Relaxed structures: MgHg5Se4Te2

In MgHg5Se4Te2, every Mg atom was replaced by Be or Zn. Each began in the structure of MgHg5Se4Te2, and the atoms and the lattice relaxed within its symmetry.

MgHg5Se4Te2 (P3m1), relaxed in optPBE-vdW (VASP):
{"group": "P3m1", "cell": {"a": 4.51, "c": 22.233}, "sites": [["Hg", "1b", "1/3", "2/3", 0.3385], ["Hg", "1b", "1/3", "2/3", 0.9955], ["Hg", "1c", "2/3", "1/3", 0.177], ["Hg", "1c", "2/3", "1/3", 0.5019], ["Hg", "1c", "2/3", "1/3", 0.8336], ["Mg", "1b", "1/3", "2/3", 0.6537], ["Se", "1b", "1/3", "2/3", 0.4622], ["Se", "1c", "2/3", "1/3", 0.2996], ["Se", "1c", "2/3", "1/3", 0.6261], ["Se", "1c", "2/3", "1/3", 0.9559], ["Te", "1b", "1/3", "2/3", 0.1258], ["Te", "1b", "1/3", "2/3", 0.7819]]}

MgHg5Se4Te2 (P3m1), relaxed in r2SCAN+SOC (our DFT code):
{"group": "P3m1", "cell": {"a": 4.428, "c": 21.739}, "sites": [["Hg", "1b", "1/3", "2/3", 0.3376], ["Hg", "1b", "1/3", "2/3", 0.9959], ["Hg", "1c", "2/3", "1/3", 0.1771], ["Hg", "1c", "2/3", "1/3", 0.5001], ["Hg", "1c", "2/3", "1/3", 0.8348], ["Mg", "1b", "1/3", "2/3", 0.6534], ["Se", "1b", "1/3", "2/3", 0.4614], ["Se", "1c", "2/3", "1/3", 0.2998], ["Se", "1c", "2/3", "1/3", 0.6242], ["Se", "1c", "2/3", "1/3", 0.9572], ["Te", "1b", "1/3", "2/3", 0.1266], ["Te", "1b", "1/3", "2/3", 0.7837]]}

MgHg5Se4Te2 (P3m1), relaxed in HISS (our DFT code):
{"group": "P3m1", "cell": {"a": 4.417, "c": 21.562}, "sites": [["Hg", "1b", "1/3", "2/3", 0.3373], ["Hg", "1b", "1/3", "2/3", 0.9963], ["Hg", "1c", "2/3", "1/3", 0.1757], ["Hg", "1c", "2/3", "1/3", 0.5003], ["Hg", "1c", "2/3", "1/3", 0.8337], ["Mg", "1b", "1/3", "2/3", 0.6545], ["Se", "1b", "1/3", "2/3", 0.4616], ["Se", "1c", "2/3", "1/3", 0.2998], ["Se", "1c", "2/3", "1/3", 0.6237], ["Se", "1c", "2/3", "1/3", 0.9572], ["Te", "1b", "1/3", "2/3", 0.1272], ["Te", "1b", "1/3", "2/3", 0.7844]]}

MgHg5Se4Te2 (P3m1), relaxed in PBEsol+D3 (SIESTA):
{"group": "P3m1", "cell": {"a": 4.393, "c": 20.786}, "sites": [["Hg", "1b", "1/3", "2/3", 0.3349], ["Hg", "1b", "1/3", "2/3", 0.994], ["Hg", "1c", "2/3", "1/3", 0.1754], ["Hg", "1c", "2/3", "1/3", 0.4977], ["Hg", "1c", "2/3", "1/3", 0.8334], ["Mg", "1b", "1/3", "2/3", 0.6521], ["Se", "1b", "1/3", "2/3", 0.4627], ["Se", "1c", "2/3", "1/3", 0.302], ["Se", "1c", "2/3", "1/3", 0.6256], ["Se", "1c", "2/3", "1/3", 0.9599], ["Te", "1b", "1/3", "2/3", 0.1283], ["Te", "1b", "1/3", "2/3", 0.7857]]}

BeHg5Se4Te2 (P3m1), unstable to distortion according to a learned potential, relaxed in PBEsol (our DFT code):
{"group": "P3m1", "cell": {"a": 4.3, "c": 21.504}, "sites": [["Be", "1b", "1/3", "2/3", 0.6584], ["Hg", "1b", "1/3", "2/3", 0.3437], ["Hg", "1b", "1/3", "2/3", 0.9923], ["Hg", "1c", "2/3", "1/3", 0.1785], ["Hg", "1c", "2/3", "1/3", 0.5108], ["Hg", "1c", "2/3", "1/3", 0.827], ["Se", "1b", "1/3", "2/3", 0.4662], ["Se", "1c", "2/3", "1/3", 0.2999], ["Se", "1c", "2/3", "1/3", 0.634], ["Se", "1c", "2/3", "1/3", 0.9483], ["Te", "1b", "1/3", "2/3", 0.122], ["Te", "1b", "1/3", "2/3", 0.7708]]}

BeHg5Se4Te2 (P3m1), unstable to distortion according to a learned potential, relaxed in LDA (VASP):
{"group": "P3m1", "cell": {"a": 4.267, "c": 21.347}, "sites": [["Be", "1b", "1/3", "2/3", 0.6581], ["Hg", "1b", "1/3", "2/3", 0.3437], ["Hg", "1b", "1/3", "2/3", 0.9924], ["Hg", "1c", "2/3", "1/3", 0.1784], ["Hg", "1c", "2/3", "1/3", 0.5108], ["Hg", "1c", "2/3", "1/3", 0.8269], ["Se", "1b", "1/3", "2/3", 0.4663], ["Se", "1c", "2/3", "1/3", 0.2999], ["Se", "1c", "2/3", "1/3", 0.6341], ["Se", "1c", "2/3", "1/3", 0.9483], ["Te", "1b", "1/3", "2/3", 0.1219], ["Te", "1b", "1/3", "2/3", 0.7707]]}

BeHg5Se4Te2 (P3m1), unstable to distortion according to a learned potential, relaxed in r2SCAN+SOC (our DFT code):
{"group": "P3m1", "cell": {"a": 4.322, "c": 21.652}, "sites": [["Be", "1b", "1/3", "2/3", 0.6591], ["Hg", "1b", "1/3", "2/3", 0.3436], ["Hg", "1b", "1/3", "2/3", 0.9926], ["Hg", "1c", "2/3", "1/3", 0.1787], ["Hg", "1c", "2/3", "1/3", 0.5103], ["Hg", "1c", "2/3", "1/3", 0.8274], ["Se", "1b", "1/3", "2/3", 0.4657], ["Se", "1c", "2/3", "1/3", 0.2996], ["Se", "1c", "2/3", "1/3", 0.6331], ["Se", "1c", "2/3", "1/3", 0.9484], ["Te", "1b", "1/3", "2/3", 0.122], ["Te", "1b", "1/3", "2/3", 0.7713]]}

BeHg5Se4Te2 (P3m1), unstable to distortion according to a learned potential, relaxed in HISS (our DFT code):
{"group": "P3m1", "cell": {"a": 4.321, "c": 21.387}, "sites": [["Be", "1b", "1/3", "2/3", 0.6596], ["Hg", "1b", "1/3", "2/3", 0.3426], ["Hg", "1b", "1/3", "2/3", 0.9932], ["Hg", "1c", "2/3", "1/3", 0.1772], ["Hg", "1c", "2/3", "1/3", 0.5098], ["Hg", "1c", "2/3", "1/3", 0.8266], ["Se", "1b", "1/3", "2/3", 0.4659], ["Se", "1c", "2/3", "1/3", 0.2999], ["Se", "1c", "2/3", "1/3", 0.6329], ["Se", "1c", "2/3", "1/3", 0.9489], ["Te", "1b", "1/3", "2/3", 0.123], ["Te", "1b", "1/3", "2/3", 0.7721]]}

ZnHg5Se4Te2 (P3m1), relaxed in PBEsol (our DFT code):
{"group": "P3m1", "cell": {"a": 4.36, "c": 21.586}, "sites": [["Hg", "1b", "1/3", "2/3", 0.3402], ["Hg", "1b", "1/3", "2/3", 0.9946], ["Hg", "1c", "2/3", "1/3", 0.1777], ["Hg", "1c", "2/3", "1/3", 0.5043], ["Hg", "1c", "2/3", "1/3", 0.8316], ["Se", "1b", "1/3", "2/3", 0.4631], ["Se", "1c", "2/3", "1/3", 0.2996], ["Se", "1c", "2/3", "1/3", 0.6279], ["Se", "1c", "2/3", "1/3", 0.9534], ["Te", "1b", "1/3", "2/3", 0.1245], ["Te", "1b", "1/3", "2/3", 0.7786], ["Zn", "1b", "1/3", "2/3", 0.6562]]}

ZnHg5Se4Te2 (P3m1), relaxed in LDA (VASP):
{"group": "P3m1", "cell": {"a": 4.322, "c": 21.42}, "sites": [["Hg", "1b", "1/3", "2/3", 0.3403], ["Hg", "1b", "1/3", "2/3", 0.9946], ["Hg", "1c", "2/3", "1/3", 0.1777], ["Hg", "1c", "2/3", "1/3", 0.5046], ["Hg", "1c", "2/3", "1/3", 0.8314], ["Se", "1b", "1/3", "2/3", 0.4633], ["Se", "1c", "2/3", "1/3", 0.2996], ["Se", "1c", "2/3", "1/3", 0.6282], ["Se", "1c", "2/3", "1/3", 0.9533], ["Te", "1b", "1/3", "2/3", 0.1244], ["Te", "1b", "1/3", "2/3", 0.7783], ["Zn", "1b", "1/3", "2/3", 0.6561]]}

ZnHg5Se4Te2 (P3m1), relaxed in optPBE-vdW (VASP):
{"group": "P3m1", "cell": {"a": 4.472, "c": 22.241}, "sites": [["Hg", "1b", "1/3", "2/3", 0.3405], ["Hg", "1b", "1/3", "2/3", 0.9948], ["Hg", "1c", "2/3", "1/3", 0.1777], ["Hg", "1c", "2/3", "1/3", 0.5047], ["Hg", "1c", "2/3", "1/3", 0.8314], ["Se", "1b", "1/3", "2/3", 0.463], ["Se", "1c", "2/3", "1/3", 0.2992], ["Se", "1c", "2/3", "1/3", 0.628], ["Se", "1c", "2/3", "1/3", 0.953], ["Te", "1b", "1/3", "2/3", 0.1242], ["Te", "1b", "1/3", "2/3", 0.7783], ["Zn", "1b", "1/3", "2/3", 0.6568]]}

ZnHg5Se4Te2 (P3m1), relaxed in r2SCAN+SOC (our DFT code):
{"group": "P3m1", "cell": {"a": 4.381, "c": 21.726}, "sites": [["Hg", "1b", "1/3", "2/3", 0.3402], ["Hg", "1b", "1/3", "2/3", 0.9947], ["Hg", "1c", "2/3", "1/3", 0.1779], ["Hg", "1c", "2/3", "1/3", 0.5041], ["Hg", "1c", "2/3", "1/3", 0.8319], ["Se", "1b", "1/3", "2/3", 0.4629], ["Se", "1c", "2/3", "1/3", 0.2995], ["Se", "1c", "2/3", "1/3", 0.6274], ["Se", "1c", "2/3", "1/3", 0.9535], ["Te", "1b", "1/3", "2/3", 0.1246], ["Te", "1b", "1/3", "2/3", 0.7788], ["Zn", "1b", "1/3", "2/3", 0.6563]]}

ZnHg5Se4Te2 (P3m1), relaxed in HISS (our DFT code):
{"group": "P3m1", "cell": {"a": 4.376, "c": 21.507}, "sites": [["Hg", "1b", "1/3", "2/3", 0.3394], ["Hg", "1b", "1/3", "2/3", 0.9952], ["Hg", "1c", "2/3", "1/3", 0.1764], ["Hg", "1c", "2/3", "1/3", 0.5037], ["Hg", "1c", "2/3", "1/3", 0.8312], ["Se", "1b", "1/3", "2/3", 0.4629], ["Se", "1c", "2/3", "1/3", 0.2995], ["Se", "1c", "2/3", "1/3", 0.627], ["Se", "1c", "2/3", "1/3", 0.9539], ["Te", "1b", "1/3", "2/3", 0.1253], ["Te", "1b", "1/3", "2/3", 0.7799], ["Zn", "1b", "1/3", "2/3", 0.6572]]}

ZnHg5Se4Te2 (P3m1), relaxed in HSE06 (VASP):
{"group": "P3m1", "cell": {"a": 4.406, "c": 21.744}, "sites": [["Hg", "1b", "1/3", "2/3", 0.3397], ["Hg", "1b", "1/3", "2/3", 0.9948], ["Hg", "1c", "2/3", "1/3", 0.177], ["Hg", "1c", "2/3", "1/3", 0.5037], ["Hg", "1c", "2/3", "1/3", 0.8315], ["Se", "1b", "1/3", "2/3", 0.463], ["Se", "1c", "2/3", "1/3", 0.2994], ["Se", "1c", "2/3", "1/3", 0.6273], ["Se", "1c", "2/3", "1/3", 0.9539], ["Te", "1b", "1/3", "2/3", 0.125], ["Te", "1b", "1/3", "2/3", 0.7796], ["Zn", "1b", "1/3", "2/3", 0.6567]]}

ZnHg5Se4Te2 (P3m1), relaxed in PBEsol+D3 (SIESTA):
{"group": "P3m1", "cell": {"a": 4.34, "c": 20.831}, "sites": [["Hg", "1b", "1/3", "2/3", 0.3386], ["Hg", "1b", "1/3", "2/3", 0.993], ["Hg", "1c", "2/3", "1/3", 0.1767], ["Hg", "1c", "2/3", "1/3", 0.502], ["Hg", "1c", "2/3", "1/3", 0.8301], ["Se", "1b", "1/3", "2/3", 0.465], ["Se", "1c", "2/3", "1/3", 0.302], ["Se", "1c", "2/3", "1/3", 0.6289], ["Se", "1c", "2/3", "1/3", 0.9554], ["Te", "1b", "1/3", "2/3", 0.1261], ["Te", "1b", "1/3", "2/3", 0.7799], ["Zn", "1b", "1/3", "2/3", 0.654]]}
